Relaxed structures: SrMg4Ga2

One point defect at a time was put into SrMg4Ga2: Sr vacancy; B interstitial. The perfect cell has 42 atoms. Its lattice was held, and the atoms relaxed.

A neutral Sr vacancy in SrMg4Ga2 (Cmmm), 42-atom cell, relaxed in r2SCAN:
{"group": "C2/m", "cell": {"a": 13.672, "b": 15.999, "c": 10.188, "beta": 116.57}, "sites": [["Ga", "8j", 0.0827, 0.4215, 0.249], ["Ga", "8j", 0.0855, 0.0781, 0.7475], ["Ga", "8j", 0.2462, 0.4218, 0.7477], ["Mg", "4g", 0, 0.3187, 0], ["Mg", "4h", 0, 0.1801, 0.5], ["Mg", "8j", 0.0813, 0.1732, 0.2431], ["Mg", "8j", 0.0829, 0.3188, 0.7521], ["Mg", "8j", 0.1655, 0.1757, 0], ["Mg", "8j", 0.1661, 0.3192, 0.499], ["Mg", "8j", 0.248, 0.3189, 0.2485], ["Sr", "2d", 0, 0.5, 0.5], ["Sr", "4i", 0.1664, 0.5, 0.0002], ["Sr", "4i", 0.1675, 0, 0.4975]]}

A neutral Sr vacancy in SrMg4Ga2 (Cmmm), 42-atom cell, relaxed in PBEsol:
{"group": "C2/m", "cell": {"a": 13.569, "b": 15.989, "c": 10.109, "beta": 116.58}, "sites": [["Ga", "8j", 0.0827, 0.422, 0.2491], ["Ga", "8j", 0.0855, 0.0776, 0.7476], ["Ga", "8j", 0.2463, 0.4223, 0.748], ["Mg", "4g", 0, 0.3189, 0], ["Mg", "4h", 0, 0.1801, 0.5], ["Mg", "8j", 0.0814, 0.1734, 0.2436], ["Mg", "8j", 0.0828, 0.3191, 0.7518], ["Mg", "8j", 0.1659, 0.176, 0], ["Mg", "8j", 0.1662, 0.3194, 0.4991], ["Mg", "8j", 0.2482, 0.3192, 0.2488], ["Sr", "2d", 0, 0.5, 0.5], ["Sr", "4i", 0.1664, 0.5, 0.0003], ["Sr", "4i", 0.1674, 0, 0.4973]]}

A neutral B interstitial in SrMg4Ga2 (Cmmm), 42-atom cell, relaxed in r2SCAN:
43
Lattice="-4.5574 0 9.1123 6.836 -7.9997 0 6.836 7.9997 0" pbc="T T T"
Sr 6.826 -7.995 0.018
Mg 9.113 -5.128 0.027
Mg 4.521 5.146 0.001
Mg 6.833 -5.162 2.298
Mg 4.539 -2.893 2.286
Mg 9.126 -2.893 2.31
Ga 6.833 -1.444 2.298
Ga 2.284 -1.277 2.285
Ga 11.381 -1.277 2.311
Ga 6.833 0.932 2.298
Ga 2.311 1.248 2.31
Ga 11.354 1.248 2.286
Mg 4.509 2.932 2.303
B 6.833 2.894 2.298
Mg 9.156 2.932 2.293
Mg 6.833 5.18 2.298
Mg 4.553 -5.128 4.569
Mg 2.308 -2.854 4.595
Mg 6.836 -2.916 4.607
Sr 0.003 0.004 4.578
Sr 4.527 -0.029 4.61
Sr 9.131 -0.026 4.607
Mg 2.28 2.867 4.6
Mg 6.829 2.94 4.622
Mg 4.519 5.146 4.612
Mg 2.272 -5.136 6.838
Mg -0.002 -2.849 6.838
Ga 6.821 -1.271 6.849
Ga 6.83 1.252 6.801
Mg 4.554 -2.885 6.854
Ga 2.286 -1.271 6.859
Ga -2.282 -1.228 6.854
Ga -2.282 1.28 6.854
Ga 2.278 1.252 6.907
Mg 0 2.864 6.87
Mg 4.554 2.865 6.854
Mg 2.274 5.151 6.87
Mg -0.008 -5.133 9.108
Mg 2.272 -2.916 9.102
Sr -0.023 -0.026 9.101
Sr 4.581 -0.029 9.098
Mg 2.279 2.94 9.086
Mg 4.589 5.146 9.096

A neutral B interstitial in SrMg4Ga2 (Cmmm), 42-atom cell, relaxed in PBEsol:
43
Lattice="-4.5231 0 9.0402 6.7847 -7.9946 0 6.7847 7.9946 0" pbc="T T T"
Sr 6.776 -7.991 0.018
Mg 9.042 -5.129 0.026
Mg 4.488 5.14 0.004
Mg 6.781 -5.166 2.28
Mg 4.507 -2.889 2.27
Mg 9.055 -2.889 2.29
Ga 6.781 -1.417 2.28
Ga 2.273 -1.263 2.269
Ga 11.29 -1.263 2.291
Ga 6.781 0.958 2.28
Ga 2.288 1.234 2.291
Ga 11.274 1.234 2.269
Mg 4.468 2.915 2.285
B 6.781 2.931 2.28
Mg 9.094 2.915 2.274
Mg 6.781 5.203 2.28
Mg 4.521 -5.129 4.534
Sr 0.002 0.004 4.542
Mg 2.29 -2.854 4.556
Mg 6.785 -2.916 4.566
Sr 4.495 -0.029 4.57
Sr 9.061 -0.028 4.57
Mg 2.26 2.862 4.561
Mg 6.779 2.93 4.593
Mg 4.486 5.139 4.571
Mg 2.257 -5.141 6.785
Mg 4.52 -2.879 6.8
Mg -0.001 -2.843 6.784
Ga 2.269 -1.261 6.808
Ga 6.77 -1.261 6.792
Ga -2.265 -1.222 6.8
Ga 2.26 1.238 6.842
Ga 6.78 1.238 6.758
Ga -2.265 1.264 6.8
Mg -0.002 2.853 6.815
Mg 4.52 2.854 6.8
Mg 2.256 5.152 6.816
Mg -0.005 -5.133 9.039
Mg 2.254 -2.916 9.034
Sr -0.022 -0.028 9.03
Sr 4.544 -0.029 9.03
Mg 2.261 2.93 9.007
Mg 4.553 5.139 9.029
